Relaxed structures: Al4TeSe2S

The amount of Sn in strained Al4TeSe2S was varied, by putting it in place of one Al atom (site 4 of 4) in cells of 32 and 8 atoms. In each cell the atoms and the lattice normal to the strained plane relaxed.

Al4TeSe2S (P3m1), under +0.75% of biaxial strain in the (0001) plane (on the ordered crystal's own axes), relaxed in PBE+D3(BJ) (VASP):
{"group": "P3m1", "cell": {"a": 3.799, "c": 16.24}, "sites": [["Al", "1a", 0, 0, 0.4075], ["Al", "1a", 0, 0, 0.5648], ["Al", "1b", "1/3", "2/3", 0.0855], ["Al", "1b", "1/3", "2/3", 0.9279], ["S", "1b", "1/3", "2/3", 0.3493], ["Se", "1c", "2/3", "1/3", 0.1555], ["Se", "1c", "2/3", "1/3", 0.8575], ["Te", "1b", "1/3", "2/3", 0.652]]}

Sn substituting for Al (site 4 of 4) in Al4TeSe2S (P3m1), under +0.75% of biaxial strain in the (0001) plane (on the ordered crystal's own axes), 6.25% Sn, spin-polarized, relaxed in PBE+D3(BJ) (VASP):
{"group": "P3m1", "cell": {"a": 7.598, "c": 16.246}, "sites": [["Al", "1a", 0, 0, 0.1042], ["Al", "1b", "1/3", "2/3", 0.4071], ["Al", "1b", "1/3", "2/3", 0.5641], ["Al", "3d", 0.3311, 0.1656, 0.5644], ["Al", "3d", 0.3324, 0.1662, 0.4072], ["Al", "3d", 0.5005, 0.0011, 0.9264], ["Al", "3d", 0.5024, 0.0047, 0.0831], ["S", "1a", 0, 0, 0.3481], ["S", "3d", 0.5003, 0.0005, 0.3491], ["Se", "1c", "2/3", "1/3", 0.1557], ["Se", "1c", "2/3", "1/3", 0.8554], ["Se", "3d", 0.1717, 0.3433, 0.1576], ["Se", "3d", 0.173, 0.346, 0.8524], ["Sn", "1a", 0, 0, 0.9385], ["Te", "1a", 0, 0, 0.6529], ["Te", "3d", 0.5001, 0.0003, 0.6511]]}

Sn substituting for Al (site 4 of 4) in Al4TeSe2S (P3m1), under +0.75% of biaxial strain in the (0001) plane (on the ordered crystal's own axes), 25% Sn, relaxed in PBE+D3(BJ) (VASP):
8
Lattice="1.8995 -3.2901 0 1.8995 3.2901 0 0 0 16.3257" pbc="T T T"
Al 1.9 1.097 1.552
Se 1.9 -1.097 2.649
S 1.9 1.097 5.72
Al 0 0 6.671
Al 0 0 9.224
Te 1.9 1.097 10.647
Se 1.9 -1.097 13.629
Sn 1.9 1.097 15.212
